Tetragonal NdPdGa6 from first principles

NdPdGa6 was derived from LaPdGa6 (P4/mmm) by replacing La by Nd.

VASP relaxed the cell in PBEsol, with PBE PAW potentials (Ga_d, Pd, Nd), a 500 eV cutoff, Gaussian smearing of 0.1 eV. That geometry also served for the hybrid HSE06 (our DFT code).

Computing times, on virtual CPUs of a shared AMD EPYC server
Method | k-points | One run
PBEsol (VASP) | 8×8×5 | not given
HSE06 (our DFT code) | 7×7×4 | 6.6 min on 8 CPUs
HSEsol (our DFT code) | 7×7×4 | 7.3 min on 8 CPUs
One run is the wall time to compute the 8-atom cell from scratch, at fixed geometry with those k-points, plus any analysis of its bands, orbitals and charges, which differs between methods.

PBEsol: Without U the 4f levels lie too near the Fermi level. HSE06: An open 4f shell can settle in one of several states, which need not be the lowest. HSE06 tends to make a metal's bands too wide and its moments too large, so a GGA is often nearer to measurement. The density of states is a broadened average over interpolated bands, and can be 20% or more from the value at the Fermi level itself. The spins were started parallel, and another order may lie lower.

The crystal is tetragonal (P4/mmm). Its primitive cell in fractional coordinates:
a, b, c = 4.313, 4.313, 7.882 Å; α, β, γ = 90°, 90°, 90°
Ga 0.5 0.5 0.1503
Ga 0.5 0.5 0.8497
Ga 0 0.5 0.3272
Ga 0 0.5 0.6728
Ga 0.5 0 0.3272
Ga 0.5 0 0.6728
Pd 0 0 0.5
Nd 0 0 0

Property | PBEsol | HSE06
Formation energy (eV/atom) | −0.523 | n/a
Spin moment per atom (μB) | 0.44 | 0.45
Volume per atom (Å³) | 18.33 | n/a
Density of states at E_F (states/eV per atom) | 1.19 | 0.50

It has no band gap in PBEsol, and the states at the Fermi level are mainly Nd f. It has none in HSE06 or HSEsol either. All-electron PBEsol in the program FLEUR disagrees on the density of states at E_F, giving 2.09 states/eV per atom. OptPBE-vdW in the program VASP disagrees on the volume per atom, giving 19.64 Å³. PBEsol in our DFT code has no result, as its electronic state failed the program's own checks. r2SCAN in our DFT code has no result, as it didn't converge within the allowed steps.

At 0 K, the machine-learned potential SevenNet-l3i5 finds a vibration that is very soft or unstable.